Relaxed structures: CoPt

In CoPt, the spins of the Co atoms were started parallel, alternating in sign from one plane of Co to the next, or absent. The atoms, the lattice and the sizes of the moments relaxed in each state.

CoPt (P63/mmc), spins ferromagnetic, relaxed in PBEsol (Quantum ESPRESSO):
{"group": "P6_3/mmc", "cell": {"a": 2.675, "c": 8.429}, "sites": [["Co", "2a", 0, 0, 0], ["Pt", "2c", "1/3", "2/3", 0.25]]}

CoPt (P63/mmc), spins alternating (0001) planes, relaxed in PBEsol (Quantum ESPRESSO):
{"group": "P6_3/mmc", "cell": {"a": 2.673, "c": 8.434}, "sites": [["Co", "2a", 0, 0, 0], ["Pt", "2c", "1/3", "2/3", 0.25]]}

CoPt (started in P63/mmc), spins alternating (10-10) planes, relaxed in PBEsol (Quantum ESPRESSO):
{"group": "Cmcm", "cell": {"a": 2.652, "b": 4.675, "c": 8.422}, "sites": [["Co", "4a", 0, 0, 0], ["Pt", "4c", 0, 0.3209, 0.25]]}

CoPt (P63/mmc), no spin, relaxed in PBEsol (Quantum ESPRESSO):
{"group": "P6_3/mmc", "cell": {"a": 2.66, "c": 8.301}, "sites": [["Co", "2a", 0, 0, 0], ["Pt", "2c", "1/3", "2/3", 0.25]]}
